Relaxed structures: Ba2CuO2Te

One point defect at a time was put into Ba2CuO2Te: O vacancy; Te vacancy; Ba vacancy. The perfect cell has 24 atoms. Its lattice was held, and the atoms relaxed.

Ba2CuO2Te (P4/mmm), relaxed in PBE (VASP):
{"group": "P4/mmm", "cell": {"a": 4.149, "c": 7.991}, "sites": [["Ba", "2h", 0.5, 0.5, 0.2744], ["Cu", "1b", 0, 0, 0.5], ["O", "2e", 0, 0.5, 0.5], ["Te", "1a", 0, 0, 0]]}

A neutral O vacancy in Ba2CuO2Te (P4/mmm), 24-atom cell, relaxed in PBE (VASP):
{"group": "Immm", "cell": {"a": 8.298, "b": 8.298, "c": 15.982}, "sites": [["Ba", "8l", 0, 0.2515, 0.3869], ["Ba", "8l", 0, 0.2572, 0.1179], ["Cu", "4e", 0.246, 0.5, 0.5], ["Cu", "4f", 0.2461, 0.5, 0], ["O", "2b", 0, 0.5, 0.5], ["O", "2c", 0, 0, 0.5], ["O", "2d", 0, 0.5, 0], ["O", "8n", 0.2342, 0.2294, 0], ["Te", "8m", 0.2482, 0, 0.25]]}

A neutral Te vacancy in Ba2CuO2Te (P4/mmm), 24-atom cell, relaxed in PBE (VASP):
{"group": "I4/mmm", "cell": {"a": 8.298, "c": 15.982}, "sites": [["Ba", "16m", 0.2418, 0.2418, 0.3602], ["Cu", "4d", 0, 0.5, 0.25], ["Cu", "4e", 0, 0, 0.2435], ["O", "16n", 0, 0.2488, 0.2454], ["Te", "2b", 0, 0, 0.5], ["Te", "4c", 0, 0.5, 0]]}

A neutral Ba vacancy in Ba2CuO2Te (P4/mmm), 24-atom cell, relaxed in PBE (VASP):
{"group": "I4mm", "cell": {"a": 8.298, "c": 15.982}, "sites": [["Ba", "2a", 0, 0, 0.1119], ["Ba", "2a", 0, 0, 0.4065], ["Ba", "2a", 0, 0, 0.8879], ["Ba", "4b", 0, 0.5, 0.1107], ["Ba", "4b", 0, 0.5, 0.385], ["Cu", "8c", 0.2462, 0.2462, 0.5019], ["O", "8d", 0, 0.2472, 0.0007], ["O", "8d", 0, 0.2654, 0.4947], ["Te", "8c", 0.2487, 0.2487, 0.2499]]}
